Monoclinic IrNi3GeSi3 from first principles

IrNi3GeSi3 was modelled from PtNi3GeSi3 (Pm; itself made from NiSi by substitution) by replacing Pt by Ir.

We optimised the atoms and lattice with plane-wave PBEsol, keeping the symmetry. For comparison we relaxed it with the machine-learned potential MACE-MPA-0.

Computing times, on virtual CPUs of a shared Intel Xeon (Granite Rapids) server
Method | k-points | One run
PBEsol | 8×11×7 | 2.2 min on 4 CPUs
r2SCAN | 8×11×7 | 5.9 min on 1 CPU
MACE-MPA-0 | n/a | under 1 s on 1 CPU
One run is the wall time to compute the 8-atom cell from scratch, at fixed geometry with those k-points, plus any analysis of its bands, orbitals and charges, which differs between methods.

The density of states is a broadened average over interpolated bands, and can be 20% or more from the value at the Fermi level itself. The properties listed below are for a state with no moment on Ni.

Property | PBEsol | MACE-MPA-0
Formation energy (eV/atom) | −0.563 | −0.498
Volume per atom (Å³) | 12.80 | 13.14
Bulk modulus (GPa) | n/a | 162
Density of states at E_F (states/eV per atom) | 0.28 | n/a

It has no band gap in PBEsol.

At 0 K, MACE-MPA-0 finds a vibration that is very soft or unstable.

The crystal is monoclinic, Pm (No. 6), with a = 5.241 Å, b = 3.364 Å, c = 5.805 Å, β = 90.0°. Its sites are Si 1a (0.188, 0, 0.428), 1b (0.321, 1/2, 0.911), 1a (0.679, 0, 0.075); Ni 1a (0.500, 0, 0.697), 1b (0.491, 1/2, 0.304), 1a (0.012, 0, 0.809); Ge 1b (0.812, 1/2, 0.589); Ir 1b (0.997, 1/2, 0.186).